LiBiO3 (R3)

This crystal was built from LiNbO3 (R-3c) by relaxing it anew from a structure of space group Cc, then replacing Nb by Bi, then rearranging the Li and Bi atoms into a pattern of space group R3.

Method
PBEsol: plane-wave DFT (VASP), gave the structure
SevenNet-l3i5: machine-learned potential, relaxed for itself

Computing times, on virtual CPUs of a shared server
Method | k-points | One run
PBEsol (VASP) | 7×7×7 | 3.8 min on 8 CPUs
SevenNet-l3i5 | n/a | 1.6 s on 1 CPU
One run is the wall time to compute the 20-atom cell from scratch, at fixed geometry with those k-points, plus any analysis of its bands, orbitals and charges, which differs between methods.

An atom moved by 1.5 Å as the cell relaxed, so its bonds may not be those that it was built with. A machine-learned potential finds that this structure, once disturbed, distorts and gains at least 24 meV per atom. The density of states is a broadened average over interpolated bands, and can be 20% or more from the value at the Fermi level itself. The orbitals' densities at the program's own Fermi level add up to more than the PBEsol density of states. Two such values in three are over 10% too low, and some by half.

Properties
Formation energy (eV/atom): PBEsol gives −1.170, SevenNet-l3i5 gives −1.102
Volume per atom (Å³): PBEsol gives 12.56, SevenNet-l3i5 gives 13.21
Density of states within 0.4 eV of E_F (states/eV per atom): PBEsol gives 0.24

It has no band gap in PBEsol, and the states at the Fermi level are mainly O p.

Stability
At 0 K, SevenNet-l3i5 finds it unstable, with imaginary vibration at the zone centre (down to 45i cm⁻¹). In PBEsol another ordering, of space group R3c, lies 140 meV/atom lower.

Structure
data_LiBiO3
_symmetry_space_group_name_H-M 'R3'
_symmetry_Int_Tables_number 146
_cell_length_a 5.442
_cell_length_b 5.442
_cell_length_c 29.387
_cell_angle_alpha 90
_cell_angle_beta 90
_cell_angle_gamma 120
loop_
_atom_site_label
_atom_site_fract_x
_atom_site_fract_y
_atom_site_fract_z
Li1 0 0 0.4039
Li2 0 0 0.8491
Li3 0 0 0.1265
Bi1 0 0 0.591
O1 0.642 0.0041 0.1232
O2 0.3302 0.3214 0.2924
O3 0.344 0.0092 0.041
O4 0.0386 0.3477 0.2132
Li4 0 0 0.4853
Bi2 0 0 0.0102
Bi3 0 0 0.7518
Bi4 0 0 0.2494